Crystal record: LaPt2GaGe (I4mm)

LaPt2GaGe was modelled from LaRh2GaGe (I4mm) by replacing Rh by Pt.

How was it computed?
r2SCAN: meta-GGA DFT (our DFT code), gave the structure
HSE06: hybrid DFT (our DFT code), relaxed for itself

Computing times, on virtual CPUs of a shared Intel Xeon server
Method | k-points | One run
r2SCAN (our DFT code) | 9×9×9 | 94 s on 1 CPU
OFR2 (VASP) | 9×9×9 | not given
r2SCAN+SOC (our DFT code) | 9×9×9 | 2.7 min on 16 CPUs
HSE06 (our DFT code) | 7×7×7 | 1.8 min on 4 CPUs
One run is the wall time to compute the 5-atom cell from scratch, at fixed geometry with those k-points, plus any analysis of its bands, orbitals and charges, which differs between methods.

A machine-learned potential finds that this structure, once disturbed, distorts and gains at least 19 meV per atom. The plasma energy is the unscreened one, from the bands' slopes on the Fermi surface, which was sampled on a fine grid of its own, and not on the k-mesh. It is not the plasmon's energy, which is shifted by transitions between bands. Among metals that have been measured, Drude fits to optical data mostly come within 10% of such values for simple and noble metals. They are up to about 40% lower for transition metals and their compounds, and lower still for strongly correlated ones. The mean over directions is a root mean square. Spin-orbit coupling can matter with Pt: in tests on metals with 5d elements, it lowered the plasma energy by 5% typically and 17% at most. The product ρλ of resistivity and mean free path follows from the Fermi surface alone, which was sampled on a fine grid of its own, and not on the k-mesh. It assumes one mean free path λ for all electrons, and gives neither ρ nor λ by itself. The smaller it is, the less resistivity a thin film's or wire's surfaces add. As a guide to real films it is rough: among metals that have been measured, fits to resistivity against thickness match it for some, and are larger for most, at times tenfold. The mean over directions is a harmonic one. Spin-orbit coupling can matter with Pt: in tests on W and Pt, it raised ρλ by 10 to 25%. HSE06 tends to make a metal's bands too wide and its moments too large, so a GGA is often nearer to measurement.

Where are the atoms?
{"space_group": "I4mm (No. 107)", "abc_angstrom": [4.385, 4.385, 10.211], "angles": [90, 90, 90], "sites": [["Ga", "2a", 0, 0, 0.6279], ["Ge", "2a", 0, 0, 0.3733], ["Pt", "4b", 0, 0.5, 0.2516], ["La", "2a", 0, 0, 0.9999]]}

What does the calculation predict?
Property | r2SCAN | HSE06
Formation energy (eV/atom) | −0.968 | −1.034
Volume per atom (Å³) | 19.63 | 19.67
Drude plasma energy (mean over directions), in eV | 5.08 | n/a
Resistivity times mean free path, ρλ (mean over directions), in 10⁻¹⁶ Ω m² | 11.2 | n/a

It has no band gap in r2SCAN. It has none in HSE06 either.

What is known of its stability?
At 0 K, PBEsol in our DFT code finds almost no stiffness against one strain, though PBEsol in the program VASP finds no imaginary vibration at the zone centre.